Crystal record: SrPtZn2 (R-3m)

This crystal was derived from SrPtAl2 (R-3m) by replacing Al by Zn.

The geometry is from r2SCAN (500 eV cutoff) under symmetry constraints. Values from the hybrid HSE06 follow a separate relaxation.

Computing times, on virtual CPUs of a shared AMD EPYC server
Method | k-points | One run
r2SCAN | 10×10×10 | 48 s on 1 CPU
r2SCAN+SOC | 10×10×10 | 79 s on 1 CPU
HISS | 8×8×8 | 45 s on 4 CPUs
HSE06 | 8×8×8 | 40 s on 4 CPUs
One run is the wall time to compute the 4-atom cell from scratch, at fixed geometry with those k-points, plus any analysis of its bands, orbitals and charges, which differs between methods.

The plasma energy is the unscreened one, from the bands' slopes on the Fermi surface, which was sampled on a fine grid of its own, and not on the k-mesh. It is not the plasmon's energy, which is shifted by transitions between bands. Among metals that have been measured, Drude fits to optical data mostly come within 10% of such values for simple and noble metals. They are up to about 40% lower for transition metals and their compounds, and lower still for strongly correlated ones. The mean over directions is a root mean square, and can be far from the value in any one direction: here the values in the basal plane and along c differ by a factor of up to 2.4. Spin-orbit coupling can matter with Pt: in tests on metals with 5d elements, it lowered the plasma energy by 5% typically and 17% at most. The product ρλ of resistivity and mean free path follows from the Fermi surface alone, which was sampled on a fine grid of its own, and not on the k-mesh. It assumes one mean free path λ for all electrons, and gives neither ρ nor λ by itself. The smaller it is, the less resistivity a thin film's or wire's surfaces add. As a guide to real films it is rough: among metals that have been measured, fits to resistivity against thickness match it for some, and are larger for most, at times tenfold. The mean over directions is a harmonic one, and can be far from the value in any one direction: here the values in the basal plane and along c differ by a factor of up to 3.7. Spin-orbit coupling can matter with Pt: in tests on W and Pt, it raised ρλ by 10 to 25%. HSE06 tends to make a metal's bands too wide and its moments too large, so a GGA is often nearer to measurement.

Property | Method and value
Formation energy (eV/atom) | r2SCAN gives −0.605, HSE06 gives −0.587
Volume per atom (Å³) | r2SCAN gives 21.98, HSE06 gives 22.55
Drude plasma energy (mean over directions), in eV | r2SCAN gives 5.36
Resistivity times mean free path, ρλ (mean over directions), in 10⁻¹⁶ Ω m² | r2SCAN gives 14.0

It has no band gap in r2SCAN. It has none in HISS or HSE06 either.

At 0 K, PBEsol in a DFT program finds an imaginary vibration in a supercell of 256 atoms, which may only come from too few k-points.

The crystal is trigonal (R-3m). Its primitive cell in extended XYZ format, in Å:
4
Lattice="-2.1788 3.7738 0 2.1788 3.7738 0 -2.1788 -1.2579 -5.347" pbc="T T T"
Zn 0 2.516 -2.189
Zn -2.179 3.774 -3.158
Sr 0 0 0
Pt -2.179 1.258 -2.673